Relaxed structures: Nb8As3P5

One point defect at a time was put into Nb8As3P5: P-on-Nb antisite (site 7 of 8); As interstitial. The perfect cell has 32 atoms. Its lattice was held, and the atoms relaxed.

Nb8As3P5 (Cm), relaxed in r2SCAN:
{"group": "Cm", "cell": {"a": 12.05, "b": 3.376, "c": 13.572, "beta": 106.28}, "sites": [["As", "2a", 0.1663, 0.5, 0.5408], ["As", "2a", 0.1699, 0.5, 0.7954], ["As", "2a", 0.4171, 0.5, 0.4774], ["Nb", "2a", 0.2461, 0, 0.43], ["Nb", "2a", 0.2497, 0, 0.1862], ["Nb", "2a", 0.2529, 0, 0.9445], ["Nb", "2a", 0.255, 0, 0.6893], ["Nb", "2a", 0.4982, 0, 0.6293], ["Nb", "2a", 0.4986, 0, 0.8788], ["Nb", "2a", 0.4996, 0, 0.367], ["Nb", "2a", 0.5, 0, 0.1245], ["P", "2a", 0.1664, 0.5, 0.2879], ["P", "2a", 0.1667, 0.5, 0.043], ["P", "2a", 0.4161, 0.5, 0.226], ["P", "2a", 0.4177, 0.5, 0.9816], ["P", "2a", 0.419, 0.5, 0.7329]]}

Nb8As3P5 (Cm), relaxed in PBEsol:
{"group": "Cm", "cell": {"a": 11.887, "b": 3.356, "c": 13.5, "beta": 106.43}, "sites": [["As", "2a", 0.1666, 0.5, 0.5407], ["As", "2a", 0.1702, 0.5, 0.7957], ["As", "2a", 0.4178, 0.5, 0.4775], ["Nb", "2a", 0.2459, 0, 0.4299], ["Nb", "2a", 0.2494, 0, 0.1861], ["Nb", "2a", 0.2525, 0, 0.9447], ["Nb", "2a", 0.2545, 0, 0.6892], ["Nb", "2a", 0.4978, 0, 0.6292], ["Nb", "2a", 0.4982, 0, 0.8787], ["Nb", "2a", 0.4994, 0, 0.3668], ["Nb", "2a", 0.4997, 0, 0.1245], ["P", "2a", 0.1668, 0.5, 0.0432], ["P", "2a", 0.1669, 0.5, 0.2879], ["P", "2a", 0.4163, 0.5, 0.2258], ["P", "2a", 0.4179, 0.5, 0.9818], ["P", "2a", 0.4193, 0.5, 0.7332]]}

A neutral P-on-Nb antisite (site 7 of 8) in Nb8As3P5 (Cm), 32-atom cell, relaxed in r2SCAN:
32
Lattice="-6.0252 1.6881 0.0055 0 6.7525 0 -2.2315 -1.6881 -13.0253" pbc="T T T"
P -6.46 1.68 -12.49
P -6.43 5.064 -12.426
P -3.411 0.264 -11.571
Nb -2.713 3.344 -11.397
Nb -5.904 -0.005 -10.593
Nb -5.92 3.39 -10.574
P -4.055 5.032 -10.075
P -4.153 1.709 -9.985
P -7.37 1.671 -9.253
P -7.301 5.059 -9.292
Nb -3.589 -0.026 -8.184
Nb -3.588 3.387 -8.23
Nb -6.89 3.35 -7.419
Nb -6.885 6.759 -7.417
As -5 1.683 -6.793
As -5.027 5.049 -6.79
As -2.232 -0.01 -5.96
As -2.244 3.368 -5.971
Nb -4.609 3.365 -4.813
Nb -4.603 6.743 -4.829
Nb -1.739 1.681 -4.035
Nb -1.736 5.052 -4.038
P -5.956 1.673 -3.479
P -5.951 5.056 -3.48
As -3.166 3.368 -2.665
As -3.169 6.744 -2.663
Nb -5.538 3.357 -1.608
Nb -5.56 6.749 -1.581
Nb -2.752 1.703 -0.694
Nb -2.764 5.053 -0.717
P -0.925 3.393 -0.33
P -0.889 6.712 -0.237

A neutral P-on-Nb antisite (site 7 of 8) in Nb8As3P5 (Cm), 32-atom cell, relaxed in PBEsol:
32
Lattice="-5.9436 1.6779 0.0203 0 6.7116 0 -2.1692 -1.6779 -12.9409" pbc="T T T"
P -6.372 1.673 -12.383
P -6.307 5.032 -12.338
P -3.342 0.111 -11.495
Nb -2.637 3.337 -11.318
Nb -5.804 -0.004 -10.517
Nb -5.81 3.362 -10.5
P -3.983 5.021 -9.994
P -4.028 1.69 -9.935
P -7.259 1.675 -9.206
P -7.172 5.03 -9.214
Nb -3.523 3.368 -8.177
Nb -3.528 -0.015 -8.122
Nb -6.782 3.336 -7.364
Nb -6.779 6.725 -7.365
As -4.913 1.683 -6.74
As -4.938 5.023 -6.734
As -2.182 -0.005 -5.919
As -2.194 3.353 -5.934
Nb -4.538 3.35 -4.773
Nb -4.531 6.709 -4.792
Nb -1.712 1.675 -4.008
Nb -1.708 5.027 -4.009
P -5.864 1.667 -3.44
P -5.859 5.034 -3.444
As -3.11 3.354 -2.635
As -3.117 6.705 -2.63
Nb -5.465 3.347 -1.592
Nb -5.488 6.709 -1.556
Nb -2.723 1.693 -0.682
Nb -2.726 5.017 -0.696
P -0.888 3.367 -0.287
P -0.879 6.692 -0.239

A neutral As interstitial in Nb8As3P5 (Cm), 32-atom cell, relaxed in r2SCAN:
33
Lattice="-6.0252 1.6881 0.0055 0 6.7525 0 -2.2315 -1.6881 -13.0253" pbc="T T T"
P -6.345 1.684 -12.369
P -6.346 5.069 -12.371
Nb -2.639 0 -11.331
Nb -2.65 3.372 -11.342
Nb -5.896 -0.001 -10.527
Nb -5.891 3.378 -10.541
P -4.06 1.672 -10.116
P -4.028 5.079 -10.068
P -7.255 1.696 -9.227
P -7.286 5.061 -9.233
Nb -3.525 0.087 -8.256
Nb -3.585 3.301 -8.338
Nb -6.908 3.44 -7.337
Nb -6.939 6.703 -7.347
As -4.837 5.088 -7.11
As -5.061 1.687 -6.771
As -2.617 3.35 -6.015
As -2.271 0.014 -5.934
P -6.407 5.086 -5.372
Nb -4.674 6.71 -4.794
Nb -4.78 3.412 -4.715
Nb -1.803 1.705 -3.992
Nb -1.852 5.036 -4.018
P -6.034 1.663 -3.389
As -6.002 5.069 -3.03
As -3.229 3.361 -2.585
As -3.215 6.765 -2.583
Nb -5.551 3.272 -1.4
Nb -5.547 6.85 -1.398
Nb -2.739 5.059 -0.655
Nb -2.727 1.691 -0.643
P -0.878 3.377 -0.142
P -0.939 6.748 -0.106

A neutral As interstitial in Nb8As3P5 (Cm), 32-atom cell, relaxed in PBEsol:
33
Lattice="-5.9436 1.6779 0.0203 0 6.7116 0 -2.1692 -1.6779 -12.9409" pbc="T T T"
P -6.222 1.672 -12.276
P -6.221 5.039 -12.277
Nb -2.571 0 -11.257
Nb -2.582 3.352 -11.268
Nb -5.782 3.359 -10.466
Nb -5.788 -0.003 -10.449
P -3.974 1.66 -10.06
P -3.94 5.05 -10
P -7.15 5.029 -9.16
P -7.122 1.687 -9.148
Nb -3.51 3.276 -8.295
Nb -3.456 0.09 -8.203
Nb -6.796 3.418 -7.274
Nb -6.828 6.661 -7.284
As -4.742 5.05 -7.056
As -4.965 1.679 -6.724
As -2.595 3.327 -5.981
As -2.225 0.013 -5.896
P -6.32 5.055 -5.326
Nb -4.606 6.676 -4.755
Nb -4.714 3.385 -4.662
Nb -1.782 1.695 -3.967
Nb -1.823 5.008 -3.991
P -5.951 1.651 -3.342
As -5.918 5.043 -2.989
As -3.179 3.342 -2.556
As -3.166 6.724 -2.556
Nb -5.477 3.247 -1.377
Nb -5.471 6.815 -1.371
Nb -2.69 1.682 -0.632
Nb -2.704 5.027 -0.643
P -0.859 3.357 -0.138
P -0.928 6.708 -0.094
